Relaxed structures: SrMgF4

In SrMgF4, every F atom was replaced by H or Cl. Each began in the structure of SrMgF4, and the atoms and the lattice relaxed within its symmetry.

SrMgH4 (Cmc21), relaxed in PBE:
{"group": "Cmc2_1", "cell": {"a": 3.958, "b": 13.567, "c": 5.615}, "sites": [["H", "4a", 0, 0.04, 0.9328], ["H", "4a", 0, 0.1653, 0.3108], ["H", "4a", 0, 0.2003, 0.788], ["H", "4a", 0, 0.4258, 0.1229], ["Mg", "4a", 0, 0.0841, 0.5877], ["Sr", "4a", 0, 0.348, 0.5407]]}
